Relaxed structures: NiAl2O4

One point defect at a time was put into NiAl2O4: Al vacancy (6-fold site); Al-on-Ni antisite; Li interstitial. The perfect cell has 28 atoms. Its lattice was held, and the atoms relaxed.

A neutral Al vacancy (6-fold site) in NiAl2O4 (Imma), 28-atom cell, spin-polarized, relaxed in r2SCAN (VASP):
{"group": "P2/m", "cell": {"a": 5.727, "b": 5.614, "c": 8.057, "beta": 90.0}, "sites": [["Al", "1a", 0, 0, 0], ["Al", "1f", 0, 0.5, 0.5], ["Al", "1h", 0.5, 0.5, 0.5], ["Al", "2m", 0.2588, 0, 0.6256], ["Al", "2n", 0.2422, 0.5, 0.8832], ["Ni", "4o", 0.2534, 0.2488, 0.2456], ["O", "2m", 0.0125, 0, 0.7591], ["O", "2m", 0.474, 0, 0.2673], ["O", "2n", 0.0109, 0.5, 0.2637], ["O", "2n", 0.4852, 0.5, 0.7353], ["O", "4o", 0.2279, 0.2451, 0.0103], ["O", "4o", 0.2476, 0.2695, 0.4953]]}

A neutral Al vacancy (6-fold site) in NiAl2O4 (Imma), 28-atom cell, spin-polarized, relaxed in PBEsol (VASP):
{"group": "P2/m", "cell": {"a": 5.733, "b": 5.613, "c": 8.061, "beta": 90.0}, "sites": [["Al", "1a", 0, 0, 0], ["Al", "1f", 0, 0.5, 0.5], ["Al", "1h", 0.5, 0.5, 0.5], ["Al", "2m", 0.2614, 0, 0.6253], ["Al", "2n", 0.2416, 0.5, 0.8854], ["Ni", "4o", 0.2522, 0.249, 0.2468], ["O", "2m", 0.013, 0, 0.7589], ["O", "2m", 0.4702, 0, 0.2669], ["O", "2n", 0.012, 0.5, 0.2631], ["O", "2n", 0.4864, 0.5, 0.7362], ["O", "4o", 0.2287, 0.2439, 0.0122], ["O", "4o", 0.248, 0.2696, 0.4949]]}

A neutral Al-on-Ni antisite in NiAl2O4 (Imma), 28-atom cell, spin-polarized, relaxed in r2SCAN (VASP):
{"group": "P2/m", "cell": {"a": 5.614, "b": 5.727, "c": 8.057, "beta": 90.0}, "sites": [["Al", "1d", 0.5, 0, 0], ["Al", "2m", 0.2495, 0, 0.6177], ["Al", "2n", 0.2573, 0.5, 0.8876], ["Al", "4o", 0.2458, 0.2523, 0.251], ["Ni", "1a", 0, 0, 0], ["Ni", "1f", 0, 0.5, 0.5], ["Ni", "1h", 0.5, 0.5, 0.5], ["O", "2m", 0.0166, 0, 0.2538], ["O", "2m", 0.4911, 0, 0.2397], ["O", "2n", 0.0179, 0.5, 0.225], ["O", "2n", 0.4806, 0.5, 0.242], ["O", "4o", 0.2527, 0.2429, 0.4818], ["O", "4o", 0.2698, 0.2393, 0.0128]]}

A neutral Al-on-Ni antisite in NiAl2O4 (Imma), 28-atom cell, spin-polarized, relaxed in PBEsol (VASP):
{"group": "P2/m", "cell": {"a": 5.613, "b": 5.733, "c": 8.061, "beta": 90.0}, "sites": [["Al", "1d", 0.5, 0, 0], ["Al", "2m", 0.2495, 0, 0.6179], ["Al", "2n", 0.2576, 0.5, 0.8869], ["Al", "4o", 0.2451, 0.2523, 0.2515], ["Ni", "1a", 0, 0, 0], ["Ni", "1f", 0, 0.5, 0.5], ["Ni", "1h", 0.5, 0.5, 0.5], ["O", "2m", 0.0172, 0, 0.2547], ["O", "2m", 0.4904, 0, 0.24], ["O", "2n", 0.0168, 0.5, 0.2281], ["O", "2n", 0.4796, 0.5, 0.2424], ["O", "4o", 0.252, 0.2452, 0.4829], ["O", "4o", 0.2684, 0.2391, 0.0127]]}

A neutral Li interstitial in NiAl2O4 (Imma), 28-atom cell, spin-polarized, relaxed in r2SCAN (VASP):
29
Lattice="-5.614 0 0 0 -5.7265 0 0 0 8.0569" pbc="T T T"
Al -0.077 -0.019 0.04
O -4.322 -4.254 0.093
O -1.339 -4.316 0.091
Al -0.041 -2.908 0.079
O -1.372 -1.461 0.052
Al -2.798 -4.182 1.142
Ni -3.551 -0.708 1.258
O -0.144 -3.032 1.948
O -5.457 -0.111 1.927
Ni -1.35 -1.464 2.142
O -2.883 -2.797 2.247
O -2.48 -5.501 2.36
Li -4.58 -1.915 2.595
Al -0.047 -4.418 3.036
O -4.143 -4.316 4.055
O -1.471 -4.27 4.144
Al -2.789 -2.866 4.118
Al -2.812 -5.725 4.157
O -4.107 -1.424 4.234
O -1.468 -1.432 4.164
Al -5.607 -1.447 5.218
O -2.822 -2.873 5.982
O -2.823 0 6.002
Ni -4.244 -4.291 6.113
Ni -1.428 -4.296 6.13
O -0.052 -2.877 6.245
O -0.04 -0.009 6.248
Al -2.834 -1.443 7.002
O -4.409 -1.521 7.913

A neutral Li interstitial in NiAl2O4 (Imma), 28-atom cell, spin-polarized, relaxed in PBEsol (VASP):
29
Lattice="-5.6129 0 0 0 -5.7326 0 0 0 8.0611" pbc="T T T"
O -1.348 -1.47 0.043
Al -0.07 -0.016 0.033
O -4.321 -4.259 0.079
O -1.338 -4.324 0.08
Al -0.042 -2.912 0.077
Al -2.797 -4.179 1.131
Ni -3.564 -0.682 1.286
O -0.166 -3.042 1.946
O -5.459 -0.125 1.928
Ni -1.373 -1.463 2.122
O -2.898 -2.797 2.247
O -2.462 -5.511 2.359
Li -4.606 -1.924 2.609
Al -0.054 -4.431 3.038
O -4.142 -4.323 4.054
Al -2.787 -2.87 4.122
O -1.474 -4.277 4.154
O -4.099 -1.426 4.239
O -1.467 -1.434 4.154
Al -2.81 0 4.168
Al -5.605 -1.449 5.218
O -2.817 -5.724 6.015
O -2.815 -2.88 5.993
Ni -4.237 -4.293 6.111
Ni -1.423 -4.299 6.132
O -0.043 -2.888 6.244
O -0.033 -0.001 6.244
Al -2.827 -1.44 7.023
O -4.398 -1.519 7.94
